Monoclinic Au6In2Ag from first principles

Au6In2Ag was derived from Au6In2Sn (C2/m) by replacing Sn by Ag.

The geometry is from r2SCAN (our DFT code, 500 eV cutoff) under symmetry constraints. Values from PBEsol (our DFT code), the machine-learned potential PET-MAD-S 1.6 and BEEF-vdW (VASP) follow a separate relaxation.

Computing times, on virtual CPUs of a shared AMD EPYC server
Method | k-points | One run
r2SCAN (our DFT code) | 8×8×8 | 93 s on 2 CPUs
r2SCAN (VASP) | 8×8×8 | not given
PBEsol (our DFT code) | 8×8×8 | 2 min on 1 CPU
BEEF-vdW (VASP) | 8×8×8 | not given
HSE06 (our DFT code) | 8×8×8 | 68 s on 16 CPUs
PET-MAD-S 1.6 | n/a | under 1 s on 1 CPU
One run is the wall time to compute the 9-atom cell from scratch, at fixed geometry with those k-points, plus any analysis of its bands, orbitals and charges, which differs between methods.

A machine-learned potential finds that this structure, once disturbed, distorts and gains at least 10 meV per atom. BEEF-vdW is a GGA with nonlocal correlation for dispersion forces, fitted with surface chemistry in mind. The density of states is a broadened average over interpolated bands, and can be 20% or more from the value at the Fermi level itself.

The crystal is monoclinic (C2/m). Its primitive cell in fractional coordinates:
a, b, c = 5.107, 5.111, 7.919 Å; α, β, γ = 71.17°, 99.72°, 121.54°
In 0 0.6594 0.6811
In 0 0.3406 0.3189
Ag 0.5 0 0
Au 0.8293 0.6694 0
Au 0.1707 0.3306 0
Au 0.6689 0.6666 0.3352
Au 0.3311 0.3334 0.6648
Au 0.3311 0.9983 0.3352
Au 0.6689 0.0017 0.6648

Property | r2SCAN | PBEsol | PET-MAD-S 1.6 | BEEF-vdW
Formation energy (eV/atom) | −0.124 | −0.110 | −0.106 | −0.087
Volume per atom (Å³) | 18.53 | 17.99 | 18.83 | 19.84
Density of states at E_F (states/eV per atom) | 0.24 | 0.25 | n/a | 0.27
Highest phonon at Γ (cm⁻¹) | n/a | 140 | 124 | n/a

It has no band gap in r2SCAN. It has none in HSE06 either.

At 0 K, PBEsol finds it unstable against strain.